Crystal record: Mn4TaNbO9 (P3c1)

Mn4TaNbO9 was modelled from Mg4Ta2O9 (P-3c1) by replacing 50% of the Ta by Nb in an ordered pattern, then replacing Mg by Mn.

Structure relaxed by r2SCAN in the program VASP. Also run on that structure: the hybrid HSE06 (VASP). Relaxed separately: PBEsol (VASP).

Computing times, on virtual CPUs of a shared AMD EPYC server
Method | k-points | One run
r2SCAN (VASP) | 5×5×2 | not given
PBEsol (VASP) | 5×5×2 | not given
HSE06 (VASP) | 3×3×1 | not given
PBEsol+DMFT (w2dynamics) | 8×8×2 | 36 min on 16 CPUs
One run is the wall time to compute the 30-atom cell from scratch, at fixed geometry with those k-points, plus any analysis of its bands, orbitals and charges, which differs between methods. DMFT's k-points and times are for primitive cells, which can have fewer atoms, and one run covers its bands and all the iterations of its loop.

The formation energy's elemental references include antiferromagnetic fcc Mn. The spins were started parallel, and another order may lie lower.

data_Mn4TaNbO9
_symmetry_space_group_name_H-M 'P3c1'
_symmetry_Int_Tables_number 158
_cell_length_a 5.323
_cell_length_b 5.323
_cell_length_c 14.276
_cell_angle_alpha 90
_cell_angle_beta 90
_cell_angle_gamma 120
loop_
_atom_site_label
_atom_site_fract_x
_atom_site_fract_y
_atom_site_fract_z
O1 0.2786 0.0003 0.2504
O2 0.3084 0.3368 0.4152
O3 0.3376 0.3095 0.0855
Mn1 0.3333 0.6667 0.0188
Mn2 0.6667 0.3333 0.4801
Mn3 0.3333 0.6667 0.3047
Mn4 0.6667 0.3333 0.1958
Nb1 0 0 0.1411
Ta1 0 0 0.3562

Ta has 6 O at 1.92 to 2.12 Å; Mn has 6 O at 2.09 to 2.31 Å; Nb has 6 O at 1.90 to 2.15 Å.

At 0 K, the machine-learned potential PET-OMat-S finds no imaginary vibration at the zone centre.

Band gap (eV): r2SCAN gives 1.65, HSE06 gives 3.10, PBEsol gives 0.66
Formation energy (eV/atom): r2SCAN gives −2.511, PBEsol gives −2.045
Spin moment per atom (μB): r2SCAN gives 1.33, HSE06 gives 1.33, PBEsol gives 1.33
Volume per atom (Å³): r2SCAN gives 11.68, PBEsol gives 11.44

In r2SCAN the valence edge is mainly Mn d and O p. Dynamical mean-field theory (PBEsol+DMFT in w2dynamics; U = 6.8 eV and J = 0.76 eV on Mn d; U = 3.1 eV and J = 0.48 eV on Nb d; a static U of 8 eV on O p) describes the paramagnet at 600 K. Such results depend on U and J, and a gap is typically 0.6 eV off. The paramagnet is an insulator, whose states are 62% Mn and Nb d just below the gap and 66% just above. It has a gap of about 3.2 eV and unscreened d moments of up to 4.8 μB.